Relaxed structures: Ti5Pt3

One point defect at a time was put into Ti5Pt3: Ti vacancy (site 1 of 3); Pt vacancy (next to 4 Pt and 8 Ti). The perfect cell has 32 atoms. Its lattice was held, and the atoms relaxed.

A neutral Ti vacancy (site 1 of 3) in Ti5Pt3 (Cmmm), 32-atom cell, relaxed in r2SCAN:
{"group": "Immm", "cell": {"a": 7.885, "b": 8.213, "c": 15.583}, "sites": [["Pt", "2b", 0, 0.5, 0.5], ["Pt", "2d", 0, 0.5, 0], ["Pt", "4j", 0, 0.5, 0.2554], ["Pt", "8l", 0, 0.2418, 0.1274], ["Pt", "8l", 0, 0.2421, 0.3789], ["Ti", "2c", 0, 0, 0.5], ["Ti", "4i", 0, 0, 0.2613], ["Ti", "8k", 0.25, 0.25, 0.25], ["Ti", "8m", 0.2284, 0.5, 0.1238], ["Ti", "8m", 0.2489, 0, 0.1256], ["Ti", "8n", 0.2377, 0.2435, 0]]}

A neutral Ti vacancy (site 1 of 3) in Ti5Pt3 (Cmmm), 32-atom cell, relaxed in PBEsol:
{"group": "Immm", "cell": {"a": 7.857, "b": 8.112, "c": 15.476}, "sites": [["Pt", "2b", 0, 0.5, 0.5], ["Pt", "2d", 0, 0.5, 0], ["Pt", "4j", 0, 0.5, 0.2549], ["Pt", "8l", 0, 0.2425, 0.1276], ["Pt", "8l", 0, 0.2435, 0.3791], ["Ti", "2c", 0, 0, 0.5], ["Ti", "4i", 0, 0, 0.2621], ["Ti", "8k", 0.25, 0.25, 0.25], ["Ti", "8m", 0.2298, 0.5, 0.1232], ["Ti", "8m", 0.2473, 0, 0.1253], ["Ti", "8n", 0.2368, 0.2418, 0]]}

A neutral Pt vacancy (next to 4 Pt and 8 Ti) in Ti5Pt3 (Cmmm), 32-atom cell, relaxed in r2SCAN:
{"group": "Immm", "cell": {"a": 7.885, "b": 8.213, "c": 15.583}, "sites": [["Pt", "2d", 0, 0.5, 0], ["Pt", "4j", 0, 0.5, 0.2482], ["Pt", "8l", 0, 0.2391, 0.3744], ["Pt", "8l", 0, 0.2399, 0.1233], ["Ti", "2a", 0, 0, 0], ["Ti", "2c", 0, 0, 0.5], ["Ti", "4i", 0, 0, 0.2381], ["Ti", "8k", 0.25, 0.25, 0.25], ["Ti", "8m", 0.2121, 0.5, 0.3801], ["Ti", "8m", 0.2336, 0.5, 0.1253], ["Ti", "8n", 0.2472, 0.2477, 0.5]]}

A neutral Pt vacancy (next to 4 Pt and 8 Ti) in Ti5Pt3 (Cmmm), 32-atom cell, relaxed in PBEsol:
{"group": "Immm", "cell": {"a": 7.857, "b": 8.112, "c": 15.476}, "sites": [["Pt", "2d", 0, 0.5, 0], ["Pt", "4j", 0, 0.5, 0.248], ["Pt", "8l", 0, 0.2375, 0.3734], ["Pt", "8l", 0, 0.2408, 0.1227], ["Ti", "2a", 0, 0, 0], ["Ti", "2c", 0, 0, 0.5], ["Ti", "4i", 0, 0, 0.2349], ["Ti", "8k", 0.25, 0.25, 0.25], ["Ti", "8m", 0.2108, 0.5, 0.3817], ["Ti", "8m", 0.2357, 0.5, 0.126], ["Ti", "8n", 0.2478, 0.2461, 0.5]]}
